Relaxed structures: Hf2ZrTi2S10

A uniaxial stress strained a sheet of Hf2ZrTi2S10 in its plane, at right angles to a shortest lattice vector. Positive strain is tensile. The atoms and the rest of the lattice relaxed, so that the only stress is the imposed one.

A sheet of Hf2ZrTi2S10, relaxed in PBEsol (GPAW):
15
Lattice="0 6.0919 0 -8.7884 -3.046 0 0 0 15.9105" pbc="T T F"
S -6.959 -2.081 6.512
S -5.26 1.089 6.51
S -1.758 1.085 6.51
S -0.086 4.03 6.512
S -3.516 4 6.551
Zr -7.032 0 7.955
Hf -3.512 0 7.955
Hf -0.001 0 7.955
Ti -5.247 3.046 7.955
Ti -1.782 3.046 7.955
S -5.26 -1.089 9.401
S -6.959 2.081 9.399
S -3.516 2.092 9.359
S -0.086 2.062 9.399
S -1.758 5.007 9.4

A sheet of Hf2ZrTi2S10, -1% uniaxial strain in its plane, at right angles to a shortest lattice vector, relaxed in PBEsol (GPAW):
15
Lattice="0 6.104 0 -8.7006 -3.052 0 0 0 15.9105" pbc="T T F"
S -6.888 -2.079 6.505
S -5.208 1.096 6.503
S -1.74 1.093 6.504
S -3.481 4.013 6.546
S -0.085 4.044 6.505
Hf -8.699 -3.052 7.955
Zr -6.964 0 7.955
Hf -3.477 0 7.955
Ti -5.195 3.052 7.955
Ti -1.766 3.052 7.955
S -5.208 -1.096 9.407
S -6.888 2.079 9.405
S -3.481 2.091 9.365
S -0.085 2.06 9.405
S -1.74 5.011 9.406

A sheet of Hf2ZrTi2S10, -0.5% uniaxial strain in its plane, at right angles to a shortest lattice vector, relaxed in PBEsol (GPAW):
15
Lattice="0 6.0979 0 -8.7445 -3.049 0 0 0 15.9105" pbc="T T F"
S -6.924 -2.08 6.509
S -5.234 1.092 6.506
S -1.749 1.089 6.507
S -3.498 4.007 6.549
S -0.085 4.037 6.509
Zr -6.998 0 7.955
Hf -3.494 0 7.955
Hf 0 0 7.955
Ti -5.221 3.049 7.955
Ti -1.774 3.049 7.955
S -5.234 -1.092 9.404
S -6.924 2.08 9.402
S -3.498 2.091 9.362
S -0.085 2.061 9.402
S -1.749 5.009 9.403

A sheet of Hf2ZrTi2S10, +0.5% uniaxial strain in its plane, at right angles to a shortest lattice vector, relaxed in PBEsol (GPAW):
15
Lattice="0 6.0858 0 -8.8324 -3.0429 0 0 0 15.9105" pbc="T T F"
S -6.994 -2.082 6.515
S -5.286 1.085 6.513
S -1.767 1.081 6.514
S -0.086 4.023 6.515
S -3.534 3.994 6.554
Zr -7.066 0 7.955
Hf -3.529 0 7.955
Hf -0.002 0 7.955
Ti -5.274 3.043 7.955
Ti -1.79 3.043 7.955
S -5.286 -1.085 9.398
S -6.994 2.082 9.395
S -3.534 2.092 9.357
S -0.086 2.063 9.396
S -1.767 5.004 9.397

A sheet of Hf2ZrTi2S10, +1% uniaxial strain in its plane, at right angles to a shortest lattice vector, relaxed in PBEsol (GPAW):
15
Lattice="0 6.0797 0 -8.8764 -3.0398 0 0 0 15.9105" pbc="T T F"
S -7.029 -2.083 6.519
S -5.311 1.081 6.516
S -1.776 1.078 6.517
S -0.085 4.016 6.518
S -3.551 3.987 6.557
Zr -7.1 0 7.955
Hf -3.547 0 7.955
Hf -0.004 0 7.955
Ti -5.301 3.04 7.955
Ti -1.8 3.04 7.955
S -5.311 -1.081 9.395
S -7.029 2.083 9.392
S -3.551 2.093 9.354
S -0.085 2.064 9.392
S -1.776 5.002 9.394

A sheet of Hf2ZrTi2S10, +1% uniaxial strain in its plane, at right angles to a shortest lattice vector, other dimensions held, relaxed in PBEsol (GPAW):
15
Lattice="0 6.0918 0 -8.8764 -3.0459 0 0 0 15.9105" pbc="T T F"
S -7.03 -2.086 6.52
S -5.311 1.084 6.518
S -1.776 1.081 6.518
S -0.085 4.025 6.52
S -3.551 3.996 6.558
Zr -7.101 0 7.955
Hf -3.547 0 7.955
Hf -0.004 0 7.955
Ti -5.301 3.046 7.955
Ti -1.8 3.046 7.955
S -5.311 -1.084 9.393
S -7.03 2.086 9.39
S -3.551 2.096 9.352
S -0.085 2.067 9.391
S -1.776 5.011 9.392
